Crystal record: Y2ScInN4 (Fmmm)

This crystal was derived from Y2ScGaN4 (Pmmm; itself made from ScN by substitution) by replacing Ga by In, then rearranging the Sc and Y atoms into a pattern of space group Fmmm.

How was it computed?
HSE06: hybrid DFT (VASP), gave the structure
r2SCAN: meta-GGA DFT (VASP), relaxed for itself
PET-OMat-S: machine-learned potential, relaxed for itself

Computing times, on virtual CPUs of a shared Intel Xeon server
Method | k-points | One run
HSE06 (VASP) | 3×3×3 | 21 min on 16 CPUs
r2SCAN (VASP) | 5×5×5 | 4.1 min on 6 CPUs
G0W0@HSE06 (VASP) | 2×2×2 | 25 min on 16 CPUs
evGW0@r2SCAN (VASP) | 2×2×2 | 24 min on 16 CPUs
PET-OMat-S | n/a | under 1 s on 1 CPU
One run is the wall time to compute the 16-atom cell from scratch, at fixed geometry with those k-points, plus any analysis of its bands, orbitals and charges, which differs between methods. Semilocal runs correct the energies, forces and stresses of HSE06 (VASP) for a coarse k-mesh, and a single run's time leaves them out.

The HSE06 k-mesh is coarse, which can put its gap about 0.05 eV off.

Where are the atoms?
data_Y2ScInN4
_symmetry_space_group_name_H-M 'Fmmm'
_symmetry_Int_Tables_number 69
_cell_length_a 6.708
_cell_length_b 9.519
_cell_length_c 13.262
_cell_angle_alpha 90
_cell_angle_beta 90
_cell_angle_gamma 90
loop_
_atom_site_label
_atom_site_fract_x
_atom_site_fract_y
_atom_site_fract_z
N1 0 0.2445 0.1235
N2 0.2359 0 0
N3 0.25 0 0.25
Y1 0.25 0.25 0.25
In1 0.25 0.25 0
Sc1 0 0 0.1198
Y2 0 0 0.3762

What does the calculation predict?
Band gap (eV): HSE06 gives 1.88, r2SCAN gives 1.26
Formation energy (eV/atom): HSE06 gives −1.385, r2SCAN gives −1.516, PET-OMat-S gives −1.285
Volume per atom (Å³): HSE06 gives 13.23, r2SCAN gives 13.39, PET-OMat-S gives 13.54
Bulk modulus (GPa): PET-OMat-S gives 163

In HSE06 the conduction edge is mainly Y d and Sc d. The self-consistent evGW0@r2SCAN in the program VASP gives a band gap of 1.75 eV. PBEsol in the program VASP disagrees on the band gap, giving 0.75 eV.

What is known of its stability?
At 0 K, PET-OMat-S finds no imaginary vibration in a supercell of 64 atoms.